PtPbCSn (P3m1)

This crystal was built from GeSiCSn (P3m1; itself made from SiC by substitution) by replacing Si by Pb, then replacing Ge by Pt.

VASP relaxed the cell in rev-vdW-DF2, with PBE PAW potentials (C, Sn_d, Pt, Pb_d), a 520 eV cutoff, Gaussian smearing of 0.1 eV.

Computing times, on virtual CPUs of a shared server
Method | k-points | One run
rev-vdW-DF2 (VASP) | 11×11×2 | not given
r2SCAN (GPAW) | 11×11×2 | 2.2 min on 8 CPUs
One run is the wall time to compute the 8-atom cell from scratch, at fixed geometry with those k-points, plus any analysis of its bands, orbitals and charges, which differs between methods.

A machine-learned potential finds that this structure, once disturbed, distorts and gains at least 70 meV per atom. The density of states is a broadened average over interpolated bands, and can be 20% or more from the value at the Fermi level itself. The formation energy's elemental references include diamond-cubic C.

Property | rev-vdW-DF2
Formation energy (eV/atom) | 0.606
Volume per atom (Å³) | 21.22
Density of states at E_F (states/eV per atom) | 0.49

It has no band gap in rev-vdW-DF2.

In rev-vdW-DF2 it is unstable against its elements.

The crystal is trigonal (P3m1). Its primitive cell in JSON:
{"lattice_angstrom": [[3.6544, 0.0, 0.0], [-1.8272, 3.1648, 0.0], [0.0, 0.0, 14.6793]], "species": ["C", "C", "Pb", "Pb", "Pt", "Pt", "Sn", "Sn"], "fractional": [[0.6667, 0.3333, 0.2336], [0.3333, 0.6667, 0.0365], [0.0, 0.0, 0.9732], [0.3333, 0.6667, 0.6715], [0.0, 0.0, 0.7875], [0.3333, 0.6667, 0.4841], [0.6667, 0.3333, 0.3826], [0.3333, 0.6667, 0.1831]]}